Relaxed structures: Mg3GeN

In Mg3GeN, every Mg atom was replaced by Cu or Cd. Each began in the structure of Mg3GeN, and the atoms and the lattice relaxed within its symmetry.

Mg3GeN (Pm-3m), relaxed in r2SCAN (VASP):
{"group": "Pm-3m", "cell": {"a": 4.229}, "sites": [["Ge", "1a", 0, 0, 0], ["Mg", "3c", 0, 0.5, 0.5], ["N", "1b", 0.5, 0.5, 0.5]]}

Mg3GeN (Pm-3m), relaxed in PBEsol (VASP):
{"group": "Pm-3m", "cell": {"a": 4.237}, "sites": [["Ge", "1a", 0, 0, 0], ["Mg", "3c", 0, 0.5, 0.5], ["N", "1b", 0.5, 0.5, 0.5]]}

Mg3GeN (Pm-3m), relaxed in LDA (GPAW):
{"group": "Pm-3m", "cell": {"a": 4.189}, "sites": [["Ge", "1a", 0, 0, 0], ["Mg", "3c", 0, 0.5, 0.5], ["N", "1b", 0.5, 0.5, 0.5]]}

Mg3GeN (Pm-3m), relaxed in MS2 (VASP):
{"group": "Pm-3m", "cell": {"a": 4.233}, "sites": [["Ge", "1a", 0, 0, 0], ["Mg", "3c", 0, 0.5, 0.5], ["N", "1b", 0.5, 0.5, 0.5]]}

Mg3GeN (Pm-3m), relaxed in TM (VASP):
{"group": "Pm-3m", "cell": {"a": 4.222}, "sites": [["Ge", "1a", 0, 0, 0], ["Mg", "3c", 0, 0.5, 0.5], ["N", "1b", 0.5, 0.5, 0.5]]}

Cu3GeN (Pm-3m), unstable to distortion according to a learned potential, relaxed in PBEsol (VASP):
{"group": "Pm-3m", "cell": {"a": 3.939}, "sites": [["Cu", "3c", 0, 0.5, 0.5], ["Ge", "1a", 0, 0, 0], ["N", "1b", 0.5, 0.5, 0.5]]}

Cu3GeN (Pm-3m), unstable to distortion according to a learned potential, relaxed in LDA (GPAW):
{"group": "Pm-3m", "cell": {"a": 3.899}, "sites": [["Cu", "3c", 0, 0.5, 0.5], ["Ge", "1a", 0, 0, 0], ["N", "1b", 0.5, 0.5, 0.5]]}

Cu3GeN (Pm-3m), unstable to distortion according to a learned potential, relaxed in MS2 (VASP):
{"group": "Pm-3m", "cell": {"a": 3.942}, "sites": [["Cu", "3c", 0, 0.5, 0.5], ["Ge", "1a", 0, 0, 0], ["N", "1b", 0.5, 0.5, 0.5]]}

Cu3GeN (Pm-3m), unstable to distortion according to a learned potential, relaxed in TM (VASP):
{"group": "Pm-3m", "cell": {"a": 3.939}, "sites": [["Cu", "3c", 0, 0.5, 0.5], ["Ge", "1a", 0, 0, 0], ["N", "1b", 0.5, 0.5, 0.5]]}

Cd3GeN (Pm-3m), unstable to distortion according to a learned potential, relaxed in r2SCAN (VASP):
{"group": "Pm-3m", "cell": {"a": 4.571}, "sites": [["Cd", "3c", 0, 0.5, 0.5], ["Ge", "1a", 0, 0, 0], ["N", "1b", 0.5, 0.5, 0.5]]}

Cd3GeN (Pm-3m), unstable to distortion according to a learned potential, relaxed in PBEsol (VASP):
{"group": "Pm-3m", "cell": {"a": 4.537}, "sites": [["Cd", "3c", 0, 0.5, 0.5], ["Ge", "1a", 0, 0, 0], ["N", "1b", 0.5, 0.5, 0.5]]}

Cd3GeN (Pm-3m), unstable to distortion according to a learned potential, relaxed in LDA (GPAW):
{"group": "Pm-3m", "cell": {"a": 4.461}, "sites": [["Cd", "3c", 0, 0.5, 0.5], ["Ge", "1a", 0, 0, 0], ["N", "1b", 0.5, 0.5, 0.5]]}

Cd3GeN (Pm-3m), unstable to distortion according to a learned potential, relaxed in MS2 (VASP):
{"group": "Pm-3m", "cell": {"a": 4.545}, "sites": [["Cd", "3c", 0, 0.5, 0.5], ["Ge", "1a", 0, 0, 0], ["N", "1b", 0.5, 0.5, 0.5]]}

Cd3GeN (Pm-3m), unstable to distortion according to a learned potential, relaxed in TM (VASP):
{"group": "Pm-3m", "cell": {"a": 4.538}, "sites": [["Cd", "3c", 0, 0.5, 0.5], ["Ge", "1a", 0, 0, 0], ["N", "1b", 0.5, 0.5, 0.5]]}

Cd3GeN (Pm-3m), held on the lattice of Mg3GeN, relaxed in r2SCAN (VASP):
{"group": "Pm-3m", "cell": {"a": 4.229}, "sites": [["Cd", "3c", 0, 0.5, 0.5], ["Ge", "1a", 0, 0, 0], ["N", "1b", 0.5, 0.5, 0.5]]}

Cd3GeN (Pm-3m), held on the lattice of Mg3GeN, relaxed in PBEsol (VASP):
{"group": "Pm-3m", "cell": {"a": 4.237}, "sites": [["Cd", "3c", 0, 0.5, 0.5], ["Ge", "1a", 0, 0, 0], ["N", "1b", 0.5, 0.5, 0.5]]}

Cd3GeN (Pm-3m), held on the lattice of Mg3GeN, relaxed in LDA (GPAW):
{"group": "Pm-3m", "cell": {"a": 4.189}, "sites": [["Cd", "3c", 0, 0.5, 0.5], ["Ge", "1a", 0, 0, 0], ["N", "1b", 0.5, 0.5, 0.5]]}

Cd3GeN (Pm-3m), held on the lattice of Mg3GeN, relaxed in MS2 (VASP):
{"group": "Pm-3m", "cell": {"a": 4.233}, "sites": [["Cd", "3c", 0, 0.5, 0.5], ["Ge", "1a", 0, 0, 0], ["N", "1b", 0.5, 0.5, 0.5]]}

Cd3GeN (Pm-3m), held on the lattice of Mg3GeN, relaxed in TM (VASP):
{"group": "Pm-3m", "cell": {"a": 4.222}, "sites": [["Cd", "3c", 0, 0.5, 0.5], ["Ge", "1a", 0, 0, 0], ["N", "1b", 0.5, 0.5, 0.5]]}
